Relaxed structures: Hg3Zn5S4Te4

One point defect at a time was put into Hg3Zn5S4Te4: Te vacancy (site 1 of 4); S-on-Te antisite (site 3 of 4); S-on-Hg antisite (next to 4 S). The perfect cell has 32 atoms. Its lattice was held, and the atoms relaxed.

Hg3Zn5S4Te4 (Pm), relaxed in r2SCAN+rVV10:
{"group": "Pm", "cell": {"a": 7.263, "b": 4.16, "c": 13.846, "beta": 99.86}, "sites": [["Hg", "1a", 0.4978, 0, 0.0108], ["Hg", "1b", 0.2545, 0.5, 0.7667], ["Hg", "1b", 0.5071, 0.5, 0.484], ["S", "1a", 0.1599, 0, 0.051], ["S", "1a", 0.4614, 0, 0.8238], ["S", "1b", 0.7098, 0.5, 0.061], ["S", "1b", 0.9281, 0.5, 0.8297], ["Te", "1a", 0.7061, 0, 0.5861], ["Te", "1a", 0.934, 0, 0.3072], ["Te", "1b", 0.1813, 0.5, 0.5637], ["Te", "1b", 0.4285, 0.5, 0.283], ["Zn", "1a", 0.2268, 0, 0.2218], ["Zn", "1a", 0.7632, 0, 0.7821], ["Zn", "1a", 0.9916, 0, 0.4997], ["Zn", "1b", 0.7542, 0.5, 0.2291], ["Zn", "1b", 0.9957, 0.5, 0.0003]]}

A neutral Te vacancy (site 1 of 4) in Hg3Zn5S4Te4 (Pm), 32-atom cell, relaxed in r2SCAN:
31
Lattice="0 -8.3729 0 7.3008 -4.1864 0.0138 -2.4075 -4.1864 13.7136" pbc="T T T"
Zn 0.049 -8.373 0.006
Zn 0.035 -4.186 0.026
Hg 3.706 -10.441 0.107
Hg 3.706 -6.304 0.107
S 1.14 -6.283 0.694
S 1.14 -2.09 0.694
S 5.101 -4.186 0.816
S 5.094 -8.373 0.869
Zn 1.31 -6.379 3.055
Zn 4.977 -4.186 3.142
Zn 1.31 -1.994 3.055
Zn 4.861 -8.373 3.211
Te 2.5 -4.186 3.9
Te 6.175 -10.465 4.153
Te 2.471 -8.373 4.195
Te 6.175 -6.281 4.153
Hg 3.042 -12.559 6.649
Zn 5.962 -10.203 6.748
Zn 5.962 -6.543 6.748
Hg 0.285 -8.373 7.343
Te 0.248 -4.186 7.653
Te 3.698 -10.215 7.923
Te 3.698 -6.531 7.923
Hg -0.129 -4.186 10.383
Zn 3.806 -14.642 10.541
Zn 3.806 -10.477 10.541
Hg 0.138 -8.373 10.974
S 1.459 -10.517 11.212
S 1.459 -6.228 11.212
S 4.881 -12.559 11.363
S 4.802 -8.373 11.382

A neutral Te vacancy (site 1 of 4) in Hg3Zn5S4Te4 (Pm), 32-atom cell, relaxed in PBEsol:
31
Lattice="0 -8.3072 0 7.2339 -4.1536 0.0109 -2.3907 -4.1536 13.6163" pbc="T T T"
Zn 0.051 -8.307 0.008
Zn 0.023 -4.154 0.04
Hg 3.672 -10.365 0.105
Hg 3.672 -6.249 0.105
S 1.13 -6.234 0.697
S 1.13 -2.073 0.697
S 5.043 -4.154 0.805
S 5.022 -8.307 0.877
Zn 1.289 -6.326 3.038
Zn 1.289 -1.981 3.038
Zn 4.921 -4.154 3.115
Zn 4.797 -8.307 3.206
Te 2.468 -4.154 3.894
Te 6.108 -10.381 4.119
Te 6.108 -6.233 4.119
Te 2.422 -8.307 4.22
Hg 2.964 -12.461 6.639
Zn 5.938 -10.187 6.713
Zn 5.938 -6.428 6.713
Hg 0.401 -8.307 7.019
Te 0.232 -4.154 7.603
Te 3.65 -10.1 7.85
Te 3.65 -6.514 7.85
Hg -0.078 -4.154 10.338
Zn 3.77 -14.544 10.463
Zn 3.77 -10.377 10.463
Hg 0.107 -8.307 10.939
S 1.44 -10.429 11.137
S 1.44 -6.185 11.137
S 4.813 -12.461 11.281
S 4.775 -8.307 11.293

A neutral Te vacancy (site 1 of 4) in Hg3Zn5S4Te4 (Pm), 32-atom cell, relaxed in r2SCAN+rVV10:
31
Lattice="0 -8.3206 0 7.2627 -4.1603 0.0133 -2.3957 -4.1603 13.6371" pbc="T T T"
Zn 0.05 -8.321 0
Zn 0.033 -4.16 0.027
Hg 3.68 -10.376 0.105
Hg 3.68 -6.265 0.105
S 1.131 -6.248 0.688
S 1.131 -2.073 0.688
S 5.072 -4.16 0.8
S 5.064 -8.321 0.872
Zn 1.301 -10.29 3.042
Zn 1.301 -6.351 3.042
Zn 4.951 -4.16 3.116
Zn 4.833 -8.321 3.21
Te 2.482 -4.16 3.863
Te 6.144 -10.405 4.138
Te 6.144 -6.236 4.138
Te 2.457 -8.321 4.216
Hg 3.045 -12.481 6.592
Zn 5.945 -10.156 6.727
Zn 5.945 -6.485 6.727
Hg 0.322 -8.321 7.343
Te 0.265 -4.16 7.608
Te 3.667 -10.139 7.869
Te 3.667 -6.503 7.869
Hg -0.14 -4.16 10.325
Zn 3.78 -14.544 10.475
Zn 3.78 -10.418 10.475
Hg 0.136 -8.321 10.875
S 1.446 -10.459 11.142
S 1.446 -6.182 11.142
S 4.85 -12.481 11.29
S 4.764 -8.321 11.309

A neutral S-on-Te antisite (site 3 of 4) in Hg3Zn5S4Te4 (Pm), 32-atom cell, relaxed in r2SCAN:
32
Lattice="0 -8.3729 0 7.3008 -4.1864 0.0138 -2.4075 -4.1864 13.7136" pbc="T T T"
Hg 3.632 -10.466 0.103
Hg 3.619 -6.28 0.111
S 1.056 -6.28 0.708
S 1.06 -2.093 0.73
S 5.03 -8.369 0.852
S 5.03 -4.19 0.852
Zn 1.144 -6.28 3.051
Zn 1.138 -2.093 3.104
Zn 4.939 -8.353 3.162
Zn 4.939 -4.206 3.162
Te 2.449 -8.356 3.973
Te 2.449 -4.204 3.973
Te 6.077 -10.466 4.194
Te 6.061 -6.28 4.281
Zn 6.07 -10.466 6.832
Hg 2.583 -8.287 6.779
Hg 2.583 -4.272 6.779
Zn 5.841 -6.28 6.98
Te -0.061 -8.392 7.725
Te -0.061 -4.167 7.725
Te 3.779 -10.466 8.037
S 3.764 -6.28 8.025
Zn 3.704 -14.652 10.47
Hg 0.007 -12.583 10.503
Hg 0.007 -8.349 10.503
Zn 3.701 -10.466 10.721
S 1.434 -6.28 11.237
S 1.388 -10.466 11.273
S 4.769 -12.575 11.352
S 4.769 -8.357 11.352
Zn 4.851 -12.571 13.708
Zn 4.851 -8.361 13.708

A neutral S-on-Te antisite (site 3 of 4) in Hg3Zn5S4Te4 (Pm), 32-atom cell, relaxed in PBEsol:
32
Lattice="0 -8.3072 0 7.2339 -4.1536 0.0109 -2.3907 -4.1536 13.6163" pbc="T T T"
Hg 3.605 -10.384 0.097
Hg 3.594 -6.23 0.107
S 1.057 -6.23 0.698
S 1.059 -2.077 0.723
S 4.978 -8.304 0.834
S 4.978 -4.157 0.834
Zn 1.141 -6.23 3.024
Zn 4.891 -8.286 3.13
Zn 4.891 -4.174 3.13
Zn 1.135 -2.077 3.079
Te 2.43 -8.29 3.959
Te 2.43 -4.171 3.959
Te 6.024 -10.384 4.158
Te 6.011 -6.23 4.247
Hg 2.548 -8.212 6.745
Hg 2.548 -4.249 6.745
Zn 6.006 -10.384 6.771
Zn 5.78 -6.23 6.915
Te -0.07 -8.327 7.674
Te -0.07 -4.134 7.674
Te 3.735 -10.384 7.977
S 3.716 -6.23 7.96
Zn 3.664 -14.538 10.398
Hg 0 -12.48 10.44
Hg 0 -8.288 10.44
Zn 3.664 -10.384 10.641
S 1.36 -10.384 11.187
S 1.403 -6.23 11.153
S 4.726 -12.478 11.264
S 4.726 -8.29 11.264
Zn 4.811 -12.471 13.612
Zn 4.811 -8.297 13.612

A neutral S-on-Te antisite (site 3 of 4) in Hg3Zn5S4Te4 (Pm), 32-atom cell, relaxed in r2SCAN+rVV10:
32
Lattice="0 -8.3206 0 7.2627 -4.1603 0.0133 -2.3957 -4.1603 13.6371" pbc="T T T"
Hg 3.604 -10.401 0.11
Hg 3.592 -6.24 0.119
S 1.046 -6.24 0.697
S 1.049 -2.08 0.721
S 5.004 -8.317 0.84
S 5.004 -4.164 0.84
Zn 1.132 -6.24 3.032
Zn 4.916 -8.301 3.141
Zn 4.916 -4.18 3.141
Zn 1.124 -2.08 3.088
Te 2.437 -8.304 3.944
Te 2.437 -4.177 3.944
Te 6.043 -10.401 4.177
Te 6.027 -6.24 4.265
Hg 2.574 -8.231 6.731
Hg 2.574 -4.25 6.731
Zn 6.038 -10.401 6.8
Zn 5.811 -6.24 6.945
Te -0.053 -8.34 7.686
Te -0.053 -4.141 7.686
Te 3.755 -10.401 7.995
S 3.742 -6.24 7.984
Zn 3.688 -14.561 10.411
Hg 0.005 -12.505 10.453
Hg 0.005 -8.296 10.453
Zn 3.682 -10.401 10.663
S 1.379 -10.401 11.212
S 1.429 -6.24 11.178
S 4.745 -12.498 11.283
S 4.745 -8.303 11.283
Zn 4.828 -12.492 13.629
Zn 4.828 -8.309 13.629

A neutral S-on-Hg antisite (next to 4 S) in Hg3Zn5S4Te4 (Pm), 32-atom cell, relaxed in r2SCAN:
32
Lattice="0 -8.3729 0 7.3008 -4.1864 0.0138 -2.4075 -4.1864 13.7136" pbc="T T T"
Zn 0.007 -3.901 -0.001
S 2.72 -6.736 0.101
Hg 4.501 -10.434 0.328
S 0.708 -6.263 0.596
S 1.2 -2.024 0.634
S 4.99 -4.377 0.809
S 5.2 -8.193 0.9
Zn 1.155 -2.066 2.936
Zn 1.085 -6.263 2.994
Zn 4.997 -4.234 3.083
Zn 5.057 -8.327 3.178
Te 2.487 -8.336 3.795
Te 2.458 -4.185 3.793
Te 6.072 -10.5 4.24
Te 6.171 -6.246 4.265
Hg 2.485 -8.268 6.544
Hg 2.519 -4.259 6.538
Zn 6.024 -10.58 6.905
Zn -1.155 -10.474 6.885
Te -0.026 -4.269 7.727
Te 3.652 -10.46 7.948
Te 0.024 -8.406 7.899
Te 3.801 -6.274 7.979
Hg 0.029 -12.495 10.471
Zn 4.156 -10.454 10.511
Zn 3.595 -14.699 10.619
Hg -0.007 -8.145 10.734
S 4.721 -12.52 11.375
S 4.705 -8.389 11.362
S 1.418 -6.177 11.424
S 0.74 -10.492 11.859
Zn 4.725 -8.618 13.714

A neutral S-on-Hg antisite (next to 4 S) in Hg3Zn5S4Te4 (Pm), 32-atom cell, relaxed in PBEsol:
32
Lattice="0 -8.3072 0 7.2339 -4.1536 0.0109 -2.3907 -4.1536 13.6163" pbc="T T T"
Zn 7.079 -4.355 0.021
Zn 0.015 -3.876 0.01
S 2.744 -6.695 0.137
Hg 4.356 -10.346 0.256
S 0.708 -6.204 0.595
S 1.216 -1.995 0.621
S 4.932 -4.332 0.791
S 5.129 -8.128 0.866
Zn 1.156 -2.043 2.917
Zn 1.074 -6.202 2.966
Zn 4.95 -4.179 3.049
Zn 5.003 -8.258 3.135
Te 2.464 -8.259 3.779
Te 2.439 -4.145 3.779
Te 6.014 -10.405 4.207
Te 6.114 -6.188 4.214
Hg 2.478 -8.19 6.512
Hg 2.47 -4.228 6.508
Zn 5.966 -10.487 6.849
Zn -1.125 -10.38 6.811
Te -0.038 -4.227 7.692
Te 0.033 -8.33 7.84
Te 3.608 -10.377 7.888
Te 3.785 -6.208 7.921
Hg -0.028 -12.437 10.437
Zn 4.104 -10.38 10.44
Zn 3.564 -14.563 10.545
Hg -0.002 -8.185 10.66
S 4.681 -12.439 11.296
S 4.659 -8.316 11.286
S 1.373 -6.163 11.31
S 0.785 -10.452 11.781

A neutral S-on-Hg antisite (next to 4 S) in Hg3Zn5S4Te4 (Pm), 32-atom cell, relaxed in r2SCAN+rVV10:
32
Lattice="0 -8.3206 0 7.2627 -4.1603 0.0133 -2.3957 -4.1603 13.6371" pbc="T T T"
S 2.72 -6.734 0.128
Hg 4.456 -10.364 0.325
S 0.703 -6.222 0.583
S 1.23 -2.003 0.611
S 4.956 -4.364 0.784
S 5.188 -8.129 0.89
Zn 1.152 -2.049 2.908
Zn 1.058 -6.221 2.969
Zn 4.971 -4.212 3.051
Zn 5.036 -8.27 3.161
Te 2.474 -8.275 3.759
Te 2.442 -4.161 3.754
Te 6.025 -10.439 4.229
Te 6.148 -6.201 4.246
Hg 2.466 -8.206 6.492
Hg 2.49 -4.25 6.483
Zn 5.955 -10.535 6.888
Zn -1.143 -10.409 6.852
Te -0.039 -4.26 7.682
Te 3.586 -10.4 7.913
Te 0.028 -8.355 7.874
Te 3.781 -6.233 7.937
Hg 0.036 -12.386 10.409
Zn 4.107 -10.386 10.462
Zn 3.58 -14.597 10.568
Hg 0 -8.101 10.699
S 4.697 -12.45 11.308
S 4.689 -8.325 11.29
S 1.406 -6.124 11.363
S 0.793 -10.428 11.819
Zn 4.708 -8.555 13.632
Zn -2.362 -8.039 13.635
